Relaxed structures: YNi2B2C

In YNi2B2C, every Ni atom was replaced by Li or Ag. Each began in the structure of YNi2B2C, and the atoms and the lattice relaxed within its symmetry.

YLi2B2C (I4/mmm), relaxed in r2SCAN (our DFT code):
{"group": "I4/mmm", "cell": {"a": 3.571, "c": 12.144}, "sites": [["B", "4e", 0, 0, 0.1187], ["C", "2a", 0, 0, 0], ["Li", "4d", 0, 0.5, 0.25], ["Y", "2b", 0, 0, 0.5]]}

YAg2B2C (I4/mmm), relaxed in r2SCAN (our DFT code):
{"group": "I4/mmm", "cell": {"a": 3.765, "c": 11.625}, "sites": [["Ag", "4d", 0, 0.5, 0.25], ["B", "4e", 0, 0, 0.124], ["C", "2a", 0, 0, 0], ["Y", "2b", 0, 0, 0.5]]}

YAg2B2C (I4/mmm), relaxed in LDA (CP2K):
{"group": "I4/mmm", "cell": {"a": 3.712, "c": 11.38}, "sites": [["Ag", "4d", 0, 0.5, 0.25], ["B", "4e", 0, 0, 0.1257], ["C", "2a", 0, 0, 0], ["Y", "2b", 0, 0, 0.5]]}

YAg2B2C (I4/mmm), held on the lattice of YNi2B2C, relaxed in PBEsol (our DFT code):
{"group": "I4/mmm", "cell": {"a": 3.503, "c": 10.318}, "sites": [["Ag", "4d", 0, 0.5, 0.25], ["B", "4e", 0, 0, 0.1325], ["C", "2a", 0, 0, 0], ["Y", "2b", 0, 0, 0.5]]}

YAg2B2C (I4/mmm), held on the lattice of YNi2B2C, relaxed in r2SCAN (our DFT code):
{"group": "I4/mmm", "cell": {"a": 3.518, "c": 10.41}, "sites": [["Ag", "4d", 0, 0.5, 0.25], ["B", "4e", 0, 0, 0.1311], ["C", "2a", 0, 0, 0], ["Y", "2b", 0, 0, 0.5]]}
